Relaxed structures: Nb3WVC5

One point defect at a time was put into Nb3WVC5: C vacancy (site 5 of 5); Nb-on-V antisite; Nb vacancy (site 2 of 3). The perfect cell has 40 atoms. Its lattice was held, and the atoms relaxed.

Nb3WVC5 (R3m), relaxed in r2SCAN:
{"group": "R3m", "cell": {"a": 3.115, "c": 37.903}, "sites": [["C", "3a", 0, 0, 0.0018], ["C", "3a", 0, 0, 0.1964], ["C", "3a", 0, 0, 0.404], ["C", "3a", 0, 0, 0.5992], ["C", "3a", 0, 0, 0.7984], ["Nb", "3a", 0, 0, 0.3004], ["Nb", "3a", 0, 0, 0.7029], ["Nb", "3a", 0, 0, 0.8986], ["V", "3a", 0, 0, 0.1006], ["W", "3a", 0, 0, 0.4976]]}

Nb3WVC5 (R3m), relaxed in PBEsol:
{"group": "R3m", "cell": {"a": 3.096, "c": 37.633}, "sites": [["C", "3a", 0, 0, 0.0019], ["C", "3a", 0, 0, 0.1965], ["C", "3a", 0, 0, 0.4042], ["C", "3a", 0, 0, 0.5993], ["C", "3a", 0, 0, 0.7981], ["Nb", "3a", 0, 0, 0.3005], ["Nb", "3a", 0, 0, 0.703], ["Nb", "3a", 0, 0, 0.8986], ["V", "3a", 0, 0, 0.1006], ["W", "3a", 0, 0, 0.4974]]}

A neutral C vacancy (site 5 of 5) in Nb3WVC5 (R3m), 40-atom cell, relaxed in r2SCAN:
{"group": "R3m", "cell": {"a": 6.231, "c": 37.903}, "sites": [["C", "3a", 0, 0, 0.0014], ["C", "3a", 0, 0, 0.4038], ["C", "3a", 0, 0, 0.5978], ["C", "3a", 0, 0, 0.7997], ["C", "9b", 0.0011, 0.5005, 0.599], ["C", "9b", 0.0021, 0.5011, 0.7993], ["C", "9b", 0.1674, 0.3348, 0.3349], ["C", "9b", 0.1676, 0.3351, 0.7377], ["C", "9b", 0.1682, 0.3363, 0.53], ["Nb", "3a", 0, 0, 0.2997], ["Nb", "3a", 0, 0, 0.7048], ["Nb", "3a", 0, 0, 0.8977], ["Nb", "9b", 0.1671, 0.3343, 0.6336], ["Nb", "9b", 0.1678, 0.3356, 0.2318], ["Nb", "9b", 0.1683, 0.3366, 0.0356], ["V", "3a", 0, 0, 0.0968], ["V", "9b", 0.0221, 0.5111, 0.1019], ["W", "3a", 0, 0, 0.5005], ["W", "9b", 0.0033, 0.5016, 0.4967]]}

A neutral C vacancy (site 5 of 5) in Nb3WVC5 (R3m), 40-atom cell, relaxed in PBEsol:
{"group": "R3m", "cell": {"a": 6.192, "c": 37.633}, "sites": [["C", "3a", 0, 0, 0.0015], ["C", "3a", 0, 0, 0.4038], ["C", "3a", 0, 0, 0.5979], ["C", "3a", 0, 0, 0.7992], ["C", "9b", 0.0005, 0.5003, 0.599], ["C", "9b", 0.0023, 0.5011, 0.7991], ["C", "9b", 0.1671, 0.3342, 0.7378], ["C", "9b", 0.1674, 0.3347, 0.335], ["C", "9b", 0.168, 0.3359, 0.53], ["Nb", "3a", 0, 0, 0.2998], ["Nb", "3a", 0, 0, 0.7043], ["Nb", "3a", 0, 0, 0.8979], ["Nb", "9b", 0.1672, 0.3344, 0.6336], ["Nb", "9b", 0.168, 0.3359, 0.0358], ["Nb", "9b", 0.1682, 0.3363, 0.2319], ["V", "3a", 0, 0, 0.0979], ["V", "9b", 0.0196, 0.5098, 0.1015], ["W", "3a", 0, 0, 0.4998], ["W", "9b", 0.0035, 0.5017, 0.4968]]}

A neutral Nb-on-V antisite in Nb3WVC5 (R3m), 40-atom cell, relaxed in r2SCAN:
{"group": "R3m", "cell": {"a": 6.231, "c": 37.903}, "sites": [["C", "3a", 0, 0, 0.0014], ["C", "3a", 0, 0, 0.1958], ["C", "3a", 0, 0, 0.4037], ["C", "3a", 0, 0, 0.5995], ["C", "3a", 0, 0, 0.7969], ["C", "9b", 0.0019, 0.5009, 0.0013], ["C", "9b", 0.0043, 0.5021, 0.1978], ["C", "9b", 0.0048, 0.5024, 0.4028], ["C", "9b", 0.1676, 0.3353, 0.9326], ["C", "9b", 0.1698, 0.3396, 0.1333], ["Nb", "3a", 0, 0, 0.1034], ["Nb", "3a", 0, 0, 0.3], ["Nb", "3a", 0, 0, 0.7017], ["Nb", "3a", 0, 0, 0.8999], ["Nb", "9b", 0.0003, 0.5002, 0.7022], ["Nb", "9b", 0.1667, 0.3335, 0.6337], ["Nb", "9b", 0.168, 0.3361, 0.2318], ["V", "9b", 0.1735, 0.347, 0.4326], ["W", "3a", 0, 0, 0.4949], ["W", "9b", 0.0266, 0.5133, 0.4995]]}

A neutral Nb-on-V antisite in Nb3WVC5 (R3m), 40-atom cell, relaxed in PBEsol:
{"group": "R3m", "cell": {"a": 6.192, "c": 37.633}, "sites": [["C", "3a", 0, 0, 0.0014], ["C", "3a", 0, 0, 0.1956], ["C", "3a", 0, 0, 0.4041], ["C", "3a", 0, 0, 0.5995], ["C", "3a", 0, 0, 0.7969], ["C", "9b", 0.0017, 0.5008, 0.0013], ["C", "9b", 0.0032, 0.5016, 0.1978], ["C", "9b", 0.0054, 0.5027, 0.4028], ["C", "9b", 0.1674, 0.3348, 0.9326], ["C", "9b", 0.1701, 0.3402, 0.133], ["Nb", "3a", 0, 0, 0.1025], ["Nb", "3a", 0, 0, 0.3001], ["Nb", "3a", 0, 0, 0.7017], ["Nb", "3a", 0, 0, 0.8996], ["Nb", "9b", 0.1667, 0.3335, 0.6337], ["Nb", "9b", 0.1668, 0.3335, 0.0355], ["Nb", "9b", 0.1676, 0.3351, 0.232], ["V", "9b", 0.1729, 0.3457, 0.433], ["W", "3a", 0, 0, 0.4962], ["W", "9b", 0.0219, 0.511, 0.499]]}

A neutral Nb vacancy (site 2 of 3) in Nb3WVC5 (R3m), 40-atom cell, relaxed in r2SCAN:
{"group": "R3m", "cell": {"a": 6.231, "c": 37.903}, "sites": [["C", "3a", 0, 0, 0.0011], ["C", "3a", 0, 0, 0.1988], ["C", "3a", 0, 0, 0.4029], ["C", "3a", 0, 0, 0.5998], ["C", "3a", 0, 0, 0.7997], ["C", "9b", 0.0014, 0.5007, 0.1965], ["C", "9b", 0.0075, 0.5037, 0.5988], ["C", "9b", 0.1683, 0.3365, 0.1313], ["C", "9b", 0.1683, 0.3366, 0.737], ["C", "9b", 0.17, 0.34, 0.3355], ["Nb", "3a", 0, 0, 0.7064], ["Nb", "3a", 0, 0, 0.894], ["Nb", "9b", 0.0004, 0.5002, 0.3006], ["Nb", "9b", 0.0093, 0.5047, 0.901], ["Nb", "9b", 0.1699, 0.3398, 0.0339], ["V", "3a", 0, 0, 0.0963], ["V", "9b", 0.0135, 0.5068, 0.1015], ["W", "3a", 0, 0, 0.5022], ["W", "9b", 0.1776, 0.3552, 0.8299]]}

A neutral Nb vacancy (site 2 of 3) in Nb3WVC5 (R3m), 40-atom cell, relaxed in PBEsol:
{"group": "R3m", "cell": {"a": 6.192, "c": 37.633}, "sites": [["C", "3a", 0, 0, 0.0012], ["C", "3a", 0, 0, 0.1987], ["C", "3a", 0, 0, 0.403], ["C", "3a", 0, 0, 0.5997], ["C", "3a", 0, 0, 0.7994], ["C", "9b", 0.0004, 0.5002, 0.1966], ["C", "9b", 0.0055, 0.5027, 0.5991], ["C", "9b", 0.1675, 0.335, 0.7372], ["C", "9b", 0.1679, 0.3359, 0.1311], ["C", "9b", 0.1691, 0.3381, 0.3353], ["Nb", "3a", 0, 0, 0.7055], ["Nb", "3a", 0, 0, 0.8951], ["Nb", "9b", 0.0002, 0.5001, 0.3007], ["Nb", "9b", 0.0078, 0.5039, 0.9005], ["Nb", "9b", 0.1692, 0.3385, 0.0344], ["V", "3a", 0, 0, 0.0972], ["V", "9b", 0.0103, 0.5052, 0.101], ["W", "3a", 0, 0, 0.501], ["W", "9b", 0.1757, 0.3515, 0.8304]]}
